Relaxed structures: HfCoP

One point defect at a time was put into HfCoP: P vacancy; Hf-on-Co antisite. The perfect cell has 24 atoms. Its lattice was held, and the atoms relaxed.

HfCoP (Pnma), relaxed in r2SCAN:
{"group": "Pnma", "cell": {"a": 6.239, "b": 3.654, "c": 7.048}, "sites": [["Co", "4c", 0.1383, 0.25, 0.562], ["Hf", "4c", 0.0198, 0.25, 0.1833], ["P", "4c", 0.2271, 0.75, 0.3855]]}

HfCoP (Pnma), relaxed in r2SCAN+rVV10:
{"group": "Pnma", "cell": {"a": 6.223, "b": 3.645, "c": 7.029}, "sites": [["Co", "4c", 0.1385, 0.25, 0.5621], ["Hf", "4c", 0.0198, 0.25, 0.1832], ["P", "4c", 0.227, 0.75, 0.3853]]}

HfCoP (Pnma), relaxed in HISS:
{"group": "Pnma", "cell": {"a": 6.199, "b": 3.642, "c": 6.97}, "sites": [["Co", "4c", 0.1369, 0.25, 0.5626], ["Hf", "4c", 0.0178, 0.25, 0.1862], ["P", "4c", 0.2279, 0.75, 0.3872]]}

HfCoP (Pnma), relaxed in HSE06:
{"group": "Pnma", "cell": {"a": 6.228, "b": 3.654, "c": 7.014}, "sites": [["Co", "4c", 0.1372, 0.75, 0.5623], ["Hf", "4c", 0.0184, 0.75, 0.1852], ["P", "4c", 0.2276, 0.25, 0.3867]]}

A neutral P vacancy in HfCoP (Pnma), 24-atom cell, relaxed in r2SCAN:
23
Lattice="-6.2393 3.6535 0 6.2393 3.6535 0 0 -3.6535 -7.0482" pbc="T T T"
Co -2.325 0.913 -6.701
Co 3.953 0.913 -6.646
P -4.58 0.913 -6.215
P 1.707 0.913 -6.23
Hf -0.164 -0.792 -5.666
Hf -0.164 2.619 -5.666
Hf -3.195 2.73 -4.865
Hf 3.044 2.751 -4.865
P 4.863 0.913 -4.288
Co 0.983 0.913 -3.951
Co 0.952 4.567 -3.991
Co -0.903 -0.877 -3.059
Co -0.903 2.703 -3.059
P -4.825 2.73 -2.729
P 1.414 2.751 -2.729
Hf -2.894 0.913 -2.296
Hf 3.245 0.913 -2.253
Hf 0.125 0.913 -1.281
Hf 0.106 4.567 -1.302
P -1.727 2.741 -0.766
P 4.512 2.739 -0.766
Co -4.024 2.721 -0.458
Co 2.216 2.759 -0.458

A neutral P vacancy in HfCoP (Pnma), 24-atom cell, relaxed in PBEsol:
23
Lattice="-6.206 3.6354 0 6.206 3.6354 0 0 -3.6354 -7.021" pbc="T T T"
Co -2.308 0.909 -6.677
Co 3.939 0.909 -6.615
P -4.55 0.909 -6.188
P 1.703 0.909 -6.198
Hf -0.163 -0.792 -5.653
Hf -0.163 2.61 -5.653
Hf -3.177 2.712 -4.835
Hf 3.029 2.742 -4.835
P 4.836 0.909 -4.283
Co 0.936 4.544 -3.974
Co 0.968 0.909 -3.938
Co -0.896 -0.877 -3.047
Co -0.896 2.694 -3.047
P -4.8 2.717 -2.715
P 1.406 2.736 -2.715
Hf -2.885 0.909 -2.29
Hf 3.227 0.909 -2.249
Hf 0.127 0.909 -1.273
Hf 0.11 4.544 -1.293
P -1.718 2.726 -0.773
P 4.488 2.727 -0.773
Co -4.006 2.708 -0.453
Co 2.2 2.745 -0.453

A neutral P vacancy in HfCoP (Pnma), 24-atom cell, relaxed in r2SCAN+rVV10:
23
Lattice="-6.2226 3.6452 0 6.2226 3.6452 0 0 -3.6452 -7.0294" pbc="T T T"
Co -2.318 0.911 -6.68
Co 3.944 0.911 -6.626
P -4.569 0.911 -6.198
P 1.703 0.911 -6.211
Hf -0.164 -0.789 -5.652
Hf -0.164 2.611 -5.652
Hf -3.185 2.721 -4.851
Hf 3.038 2.747 -4.851
P 4.851 0.911 -4.278
Co 0.948 4.556 -3.98
Co 0.977 0.911 -3.941
Co -0.902 -0.872 -3.052
Co -0.902 2.695 -3.052
P -4.812 2.723 -2.722
P 1.41 2.745 -2.722
Hf -2.885 0.911 -2.293
Hf 3.236 0.911 -2.247
Hf 0.125 0.911 -1.277
Hf 0.106 4.556 -1.299
P -1.722 2.735 -0.766
P 4.5 2.733 -0.766
Co -4.013 2.715 -0.456
Co 2.209 2.753 -0.456

A neutral P vacancy in HfCoP (Pnma), 24-atom cell, relaxed in HSE06:
23
Lattice="-6.2279 3.6536 0 6.2279 3.6536 0 0 -3.6536 -7.0137" pbc="T T T"
Co -2.341 0.913 -6.678
Co 3.925 0.913 -6.622
P -4.572 0.913 -6.191
P 1.688 0.913 -6.213
Hf -0.158 -0.796 -5.628
Hf -0.158 2.623 -5.628
Hf -3.189 2.741 -4.861
Hf 3.038 2.74 -4.861
P 4.854 0.913 -4.244
Co 0.969 4.567 -3.975
Co 0.996 0.913 -3.937
Co -0.898 -0.876 -3.039
Co -0.898 2.703 -3.039
P -4.819 2.73 -2.726
P 1.409 2.751 -2.726
Hf -2.899 0.913 -2.269
Hf 3.229 0.913 -2.226
Hf 0.115 0.913 -1.281
Hf 0.096 4.567 -1.308
P -1.715 2.74 -0.745
P 4.513 2.74 -0.745
Co -3.999 2.714 -0.454
Co 2.229 2.766 -0.454

A neutral Hf-on-Co antisite in HfCoP (Pnma), 24-atom cell, spin-polarized, relaxed in r2SCAN:
24
Lattice="-6.2393 3.6535 0 6.2393 3.6535 0 0 -3.6535 -7.0482" pbc="T T T"
Hf -2.284 0.913 -6.653
Co 4.02 0.913 -6.59
P 1.746 0.913 -6.243
P -4.666 0.913 -6.095
Hf -0.14 -0.874 -5.747
Hf -0.14 2.7 -5.747
Hf 2.966 2.704 -4.741
Hf -3.274 2.777 -4.741
P -1.387 0.913 -4.265
P 4.863 0.913 -4.342
Co 0.888 0.913 -3.905
Co 0.854 4.567 -3.919
Co -0.847 -0.919 -3.105
Co -0.847 2.745 -3.105
P -4.832 2.742 -2.695
P 1.407 2.738 -2.695
Hf 3.271 0.913 -2.34
Hf -3.037 0.913 -2.244
Hf 0.222 0.913 -1.279
Hf 0.128 4.567 -1.304
P -1.649 2.64 -0.964
P 4.59 2.84 -0.964
Co -4.045 2.734 -0.448
Co 2.195 2.746 -0.448

A neutral Hf-on-Co antisite in HfCoP (Pnma), 24-atom cell, spin-polarized, relaxed in PBEsol (doubtful):
24
Lattice="-6.206 3.6354 0 6.206 3.6354 0 0 -3.6354 -7.021" pbc="T T T"
Hf -2.265 0.909 -6.626
Co 4.005 0.909 -6.574
P 1.736 0.909 -6.213
P -4.64 0.909 -6.075
Hf -0.14 -0.873 -5.727
Hf -0.14 2.69 -5.727
Hf 2.945 2.7 -4.719
Hf -3.261 2.753 -4.719
P -1.378 0.909 -4.25
P 4.832 0.909 -4.336
Co 0.887 0.909 -3.898
Co 0.851 4.544 -3.903
Co -0.848 -0.917 -3.095
Co -0.848 2.734 -3.095
P -4.807 2.73 -2.678
P 1.399 2.723 -2.678
Hf 3.258 0.909 -2.332
Hf -3.016 0.909 -2.238
Hf 0.219 0.909 -1.272
Hf 0.127 4.544 -1.296
P -1.645 2.626 -0.956
P 4.561 2.828 -0.956
Co -4.021 2.72 -0.443
Co 2.185 2.733 -0.443

A neutral Hf-on-Co antisite in HfCoP (Pnma), 24-atom cell, spin-polarized, relaxed in r2SCAN+rVV10:
24
Lattice="-6.2226 3.6452 0 6.2226 3.6452 0 0 -3.6452 -7.0294" pbc="T T T"
Hf -2.277 0.911 -6.635
Co 4.009 0.911 -6.572
P 1.74 0.911 -6.225
P -4.654 0.911 -6.08
Hf -0.14 -0.872 -5.732
Hf -0.14 2.695 -5.732
Hf 2.958 2.7 -4.728
Hf -3.264 2.768 -4.728
P -1.382 0.911 -4.253
P 4.85 0.911 -4.332
Co 0.887 0.911 -3.897
Co 0.853 4.556 -3.909
Co -0.846 -0.917 -3.097
Co -0.846 2.739 -3.097
P -4.819 2.736 -2.687
P 1.403 2.731 -2.687
Hf 3.262 0.911 -2.333
Hf -3.029 0.911 -2.238
Hf 0.22 0.911 -1.275
Hf 0.127 4.556 -1.3
P -1.646 2.633 -0.96
P 4.577 2.834 -0.96
Co -4.033 2.728 -0.447
Co 2.189 2.74 -0.447
